Relaxed structures: Ge3N4

Biaxial strain was applied to Ge3N4 in the (0001) plane. Positive strain is tensile. The atoms and the rest of the lattice relaxed, so that the only stress is the imposed one.

Ge3N4 (P63/m), -1.5% biaxial strain in the (0001) plane, relaxed in PBEsol:
{"group": "P6_3/m", "cell": {"a": 7.936, "c": 3.108}, "sites": [["Ge", "6h", 0.1659, 0.4058, 0.75], ["N", "2d", "1/3", "2/3", 0.75], ["N", "6h", 0.0246, 0.3294, 0.25]]}

Ge3N4 (P63/m), -0.75% biaxial strain in the (0001) plane, relaxed in PBEsol:
{"group": "P6_3/m", "cell": {"a": 7.996, "c": 3.096}, "sites": [["Ge", "6h", 0.1677, 0.4062, 0.75], ["N", "2d", "1/3", "2/3", 0.75], ["N", "6h", 0.0252, 0.3299, 0.25]]}

Ge3N4 (P63/m), +0.75% biaxial strain in the (0001) plane, relaxed in PBEsol:
{"group": "P6_3/m", "cell": {"a": 8.117, "c": 3.074}, "sites": [["Ge", "6h", 0.171, 0.407, 0.75], ["N", "2d", "1/3", "2/3", 0.75], ["N", "6h", 0.0264, 0.3308, 0.25]]}

Ge3N4 (P63/m), +1.5% biaxial strain in the (0001) plane, relaxed in PBEsol:
{"group": "P6_3/m", "cell": {"a": 8.178, "c": 3.065}, "sites": [["Ge", "6h", 0.1723, 0.4073, 0.75], ["N", "2d", "1/3", "2/3", 0.75], ["N", "6h", 0.0269, 0.3311, 0.25]]}

Ge3N4 (P63/m), +1.5% biaxial strain in the (0001) plane, other dimensions held, relaxed in PBEsol:
{"group": "P6_3/m", "cell": {"a": 8.178, "c": 3.085}, "sites": [["Ge", "6h", 0.1725, 0.407, 0.75], ["N", "2d", "1/3", "2/3", 0.75], ["N", "6h", 0.0277, 0.3312, 0.25]]}
